Relaxed structures: InGa2AlAs4

One point defect at a time was put into InGa2AlAs4: In vacancy; In interstitial. The perfect cell has 40 atoms. Its lattice was held, and the atoms relaxed.

InGa2AlAs4 (I-4), relaxed in r2SCAN+D3(BJ):
{"group": "I-4", "cell": {"a": 5.756, "c": 11.47}, "sites": [["Al", "2b", 0, 0, 0.5], ["As", "8g", 0.2371, 0.7372, 0.3802], ["Ga", "2a", 0, 0, 0], ["Ga", "2c", 0, 0.5, 0.25], ["In", "2d", 0, 0.5, 0.75]]}

A neutral In vacancy in InGa2AlAs4 (I-4), 40-atom cell, relaxed in r2SCAN:
{"group": "I-4", "cell": {"a": 12.923, "c": 11.54}, "sites": [["Al", "2b", 0, 0, 0.5], ["Al", "8g", 0.0977, 0.303, 0.005], ["As", "8g", 0.0411, 0.1532, 0.3799], ["As", "8g", 0.0474, 0.6428, 0.6196], ["As", "8g", 0.048, 0.6429, 0.1324], ["As", "8g", 0.0605, 0.1483, 0.8826], ["As", "8g", 0.2445, 0.7529, 0.3812], ["Ga", "2a", 0, 0, 0], ["Ga", "2d", 0, 0.5, 0.75], ["Ga", "8g", 0.0999, 0.7934, 0.2487], ["Ga", "8g", 0.0999, 0.3052, 0.4953], ["In", "8g", 0.0981, 0.8015, 0.7501]]}

A neutral In vacancy in InGa2AlAs4 (I-4), 40-atom cell, relaxed in PBEsol:
{"group": "I-4", "cell": {"a": 12.908, "c": 11.504}, "sites": [["Al", "2b", 0, 0, 0.5], ["Al", "8g", 0.096, 0.3036, 0.0073], ["As", "8g", 0.0407, 0.1536, 0.3794], ["As", "8g", 0.0466, 0.6369, 0.1393], ["As", "8g", 0.0474, 0.6428, 0.619], ["As", "8g", 0.0606, 0.1488, 0.883], ["As", "8g", 0.2452, 0.7534, 0.3819], ["Ga", "2a", 0, 0, 0], ["Ga", "2d", 0, 0.5, 0.75], ["Ga", "8g", 0.0999, 0.3068, 0.4933], ["Ga", "8g", 0.1006, 0.7927, 0.2476], ["In", "8g", 0.0979, 0.8016, 0.75]]}

A neutral In vacancy in InGa2AlAs4 (I-4), 40-atom cell, relaxed in r2SCAN+D3(BJ):
{"group": "I-4", "cell": {"a": 12.87, "c": 11.47}, "sites": [["Al", "2b", 0, 0, 0.5], ["Al", "8g", 0.0973, 0.3033, 0.006], ["As", "8g", 0.0408, 0.1532, 0.3797], ["As", "8g", 0.0474, 0.6427, 0.6192], ["As", "8g", 0.0475, 0.6411, 0.135], ["As", "8g", 0.0606, 0.1486, 0.883], ["As", "8g", 0.2448, 0.7534, 0.3817], ["Ga", "2a", 0, 0, 0], ["Ga", "2d", 0, 0.5, 0.75], ["Ga", "8g", 0.0997, 0.3058, 0.4943], ["Ga", "8g", 0.1002, 0.7933, 0.2484], ["In", "8g", 0.0979, 0.8014, 0.7501]]}

A neutral In interstitial in InGa2AlAs4 (I-4), 40-atom cell, relaxed in r2SCAN:
41
Lattice="2.8898 8.6693 5.77 -8.6693 2.8898 5.77 8.6693 -2.8898 5.77" pbc="T T T"
In -0.112 2.938 2.791
Ga 2.834 0.064 2.85
As 1.412 1.455 4.277
As 4.182 -1.304 4.372
As -1.38 4.4 4.58
Ga 2.56 3.249 5.485
Al -0.099 0.113 5.667
Al 5.872 -0.2 5.777
Ga -2.958 2.892 5.766
Al 0.012 5.911 5.856
In 4.827 2.441 6.216
As 7.24 -1.688 7.106
As -1.468 1.517 7.139
As -4.481 4.294 7.103
As 4.417 7.264 7.145
As -1.444 7.4 7.137
As 1.282 4.367 7.217
As 5.133 0.619 8.025
Ga -0.107 2.917 8.612
In -3.014 5.877 8.572
In 2.743 -0.046 8.705
In 2.885 5.806 8.669
Ga -0.056 8.699 8.66
Ga 5.885 2.835 8.931
As -4.561 7.549 9.898
As 1.285 1.561 10.125
As -1.525 4.292 10.106
As 10.12 4.298 10.088
As 1.31 7.309 10.128
As 4.369 4.273 10.18
As -1.453 9.982 10.219
Al 2.81 2.909 11.506
Ga -0.082 5.774 11.462
Ga 5.71 5.85 11.517
Al -2.982 8.619 11.507
Ga -5.732 11.463 11.471
As 1.424 4.441 12.838
As 4.181 7.304 12.77
As -1.65 7.057 12.896
Ga 2.758 5.971 14.191
In -0.129 8.695 14.411

A neutral In interstitial in InGa2AlAs4 (I-4), 40-atom cell, relaxed in PBEsol:
41
Lattice="2.8864 8.6592 5.7519 -8.6592 2.8864 5.7519 8.6592 -2.8864 5.7519" pbc="T T T"
Ga 2.83 0.067 2.831
In -0.115 2.938 2.776
As 1.41 1.452 4.257
As 4.168 -1.298 4.356
As -1.371 4.386 4.571
Ga 2.55 3.242 5.463
Al -0.109 0.115 5.642
Ga -2.962 2.886 5.736
Al 5.864 -0.206 5.755
Al 0.02 5.906 5.849
In 4.83 2.428 6.221
As 7.238 -1.694 7.084
As -1.477 1.516 7.114
As -4.471 4.291 7.075
As 4.416 7.25 7.121
As -1.449 7.392 7.12
As 1.289 4.358 7.209
As 5.174 0.584 8.04
Ga -0.122 2.913 8.585
In 2.886 5.807 8.648
In -3.02 5.873 8.551
Ga -0.063 8.698 8.633
In 2.743 -0.02 8.655
Ga 5.887 2.84 8.906
As -4.568 7.535 9.872
As 1.276 1.563 10.087
As -1.531 4.295 10.075
As 4.367 4.277 10.147
As 10.11 4.29 10.053
As 1.298 7.299 10.093
As -1.468 9.979 10.176
Ga -0.085 5.766 11.427
Ga -5.716 11.439 11.426
Al 2.808 2.906 11.464
Ga 5.703 5.844 11.482
Al -2.977 8.588 11.473
As 4.179 7.303 12.723
As 1.422 4.435 12.794
As -1.631 7.052 12.866
Ga 2.753 5.969 14.136
In -0.13 8.69 14.375

A neutral In interstitial in InGa2AlAs4 (I-4), 40-atom cell, relaxed in r2SCAN+D3(BJ):
41
Lattice="2.8779 8.6336 5.7351 -8.6336 2.8779 5.7351 8.6336 -2.8779 5.7351" pbc="T T T"
Ga 2.823 0.067 2.834
In -0.114 2.927 2.772
As 4.164 -1.296 4.346
As 1.408 1.451 4.252
As -1.37 4.382 4.558
Ga 2.547 3.241 5.451
Al -0.101 0.116 5.63
Al 5.85 -0.196 5.741
Ga -2.946 2.881 5.728
Al 0.016 5.891 5.826
In 4.802 2.422 6.182
As 7.212 -1.686 7.06
As -1.464 1.51 7.096
As -4.462 4.275 7.057
As 4.402 7.234 7.103
As -1.438 7.373 7.094
As 1.277 4.349 7.179
As 5.115 0.61 7.988
In -3.001 5.852 8.519
Ga -0.107 2.904 8.558
In 2.876 5.783 8.62
Ga -0.057 8.667 8.608
In 2.728 -0.044 8.652
Ga 5.861 2.822 8.88
As -4.543 7.518 9.835
As -1.517 4.273 10.04
As 10.078 4.281 10.025
As 1.278 1.557 10.064
As 4.352 4.255 10.12
As 1.303 7.281 10.066
As -1.45 9.939 10.161
Al 2.799 2.897 11.436
Ga -0.081 5.75 11.388
Ga 5.687 5.826 11.447
Al -2.971 8.576 11.439
Ga -5.703 11.412 11.398
As 4.163 7.276 12.688
As 1.417 4.423 12.758
As -1.642 7.024 12.819
Ga 2.744 5.948 14.101
In -0.132 8.658 14.323
